Computed properties of Ti2GaAl (Pmm2)

The starting structure is that of TiAl (P4/mmm), with 1/2 of the Al replaced by Ga in one ordered arrangement.

Structure relaxed by LDA in the program GPAW. Relaxed separately: the machine-learned potential PET-OMat-S.

Computing times, on virtual CPUs of a shared server
Method | k-points | One run
LDA (GPAW) | 12×6×3 | 2.1 min on 8 CPUs
PET-OMat-S | n/a | 1.1 s on 1 CPU
One run is the wall time to compute the 12-atom cell from scratch, at fixed geometry with those k-points, plus any analysis of its bands, orbitals and charges, which differs between methods.

The density of states is a broadened average over interpolated bands, and can be 20% or more from the value at the Fermi level itself. The k-mesh alone can make changes of about 3% in the density of states, so its trend here is hardly resolved.

Property | Method and value
Formation energy (eV/atom) | LDA gives −0.484, PET-OMat-S gives −0.444
Volume per atom (Å³) | LDA gives 15.00, PET-OMat-S gives 15.99
Bulk modulus (GPa) | PET-OMat-S gives 109
Density of states within 0.4 eV of E_F (states/eV per atom) | LDA gives 0.79

It has no band gap in LDA, and the states at the Fermi level are mainly Ti d.

At 0 K, PET-OMat-S finds no imaginary vibration in a supercell of 24 atoms.

data_Ti2GaAl
_symmetry_space_group_name_H-M 'Pmm2'
_symmetry_Int_Tables_number 25
_cell_length_a 2.763
_cell_length_b 5.519
_cell_length_c 11.803
_cell_angle_alpha 90
_cell_angle_beta 90
_cell_angle_gamma 90
loop_
_atom_site_label
_atom_site_fract_x
_atom_site_fract_y
_atom_site_fract_z
Al1 0 0 0.331
Al2 0 0 0.6676
Al3 0 0.5 0.668
Ti1 0.5 0.2511 0.1643
Ti2 0.5 0.251 0.4975
Ti3 0.5 0.2498 0.8382
Ga1 0 0 0.0013
Ga2 0 0.5 0.0009
Ga3 0 0.5 0.3311